Relaxed structures: TiSnS4

In TiSnS4, every Ti atom was replaced by Zr or Hf. Each began in the structure of TiSnS4, and the atoms and the lattice relaxed within its symmetry.

ZrSnS4 (C2/m), relaxed in PBE+D3(BJ) (GPAW):
{"group": "C2/m", "cell": {"a": 23.657, "b": 3.638, "c": 6.393, "beta": 103.97}, "sites": [["S", "4i", 0.0605, 0, 0.7292], ["S", "4i", 0.0611, 0.5, 0.2304], ["S", "4i", 0.1886, 0, 0.5253], ["S", "4i", 0.1889, 0.5, 0.0199], ["Sn", "4i", 0.1254, 0, 0.1278], ["Zr", "4i", 0.1242, 0.5, 0.6249]]}

HfSnS4 (C2/m), held on the lattice of TiSnS4, relaxed in PBE+D3(BJ) (GPAW):
{"group": "C2/m", "cell": {"a": 22.954, "b": 3.524, "c": 6.248, "beta": 104.65}, "sites": [["Hf", "4i", 0.1243, 0.5, 0.6249], ["S", "4i", 0.0574, 0, 0.724], ["S", "4i", 0.0582, 0.5, 0.2282], ["S", "4i", 0.1919, 0, 0.5305], ["S", "4i", 0.1921, 0.5, 0.0215], ["Sn", "4i", 0.1255, 0, 0.1281]]}
